TaV2C3 (P4/nmm)

This crystal was built from TaNb2C3 (P4/nmm; itself made from NbC by substitution) by replacing Nb by V.

Method
The geometry is from PBEsol (420 eV cutoff) under symmetry constraints. Single-point runs followed with the hybrid HSE06. Values from the machine-learned potential PET-OMat-S and r2SCAN follow a separate relaxation.

Computing times, on virtual CPUs of a shared AMD EPYC server
Method | k-points | One run
PBEsol | 11×11×3 | 29 s on 1 CPU
r2SCAN | 11×11×3 | 46 s on 1 CPU
HSE06 | 10×10×3 | 1.7 min on 6 CPUs
PET-OMat-S | n/a | under 1 s on 1 CPU
One run is the wall time to compute the 12-atom cell from scratch, at fixed geometry with those k-points, plus any analysis of its bands, orbitals and charges, which differs between methods.

The formation energy's elemental references include diamond-cubic C. HSE06 tends to make a metal's bands too wide and its moments too large, so a GGA is often nearer to measurement. The density of states is a broadened average over interpolated bands, and can be 20% or more from the value at the Fermi level itself.

Properties
Property | Method and value
Formation energy (eV/atom) | PBEsol gives −0.527, PET-OMat-S gives −0.491, r2SCAN gives −0.593
Volume per atom (Å³) | PBEsol gives 9.61, PET-OMat-S gives 9.91, r2SCAN gives 9.79
Bulk modulus (GPa) | PBEsol gives 323, PET-OMat-S gives 282
Density of states within 0.4 eV of E_F (states/eV per atom) | PBEsol gives 0.51, HSE06 gives 0.39, r2SCAN gives 0.51
Shear modulus (GPa) | PBEsol gives 216, PET-OMat-S gives 187
Debye temperature from elasticity (K) | PBEsol gives 752, PET-OMat-S gives 704

It has no band gap in PBEsol, and the states at the Fermi level are mainly V d. It has none in HSE06 either.

Stability
At 0 K, PBEsol finds an imaginary vibration in a supercell of 384 atoms, which may only come from too few k-points.

Structure
The crystal is tetragonal (P4/nmm). Its primitive cell in fractional coordinates:
a, b, c = 3.016, 3.016, 12.672 Å; α, β, γ = 90°, 90°, 90°
C 0.5 0 0.7396
C 0 0.5 0.9114
C 0.5 0 0.0886
C 0 0.5 0.2604
C 0.5 0 0.4196
C 0 0.5 0.5804
V 0.5 0 0.5806
V 0 0.5 0.7393
V 0.5 0 0.2607
V 0 0.5 0.4194
Ta 0.5 0 0.9083
Ta 0 0.5 0.0917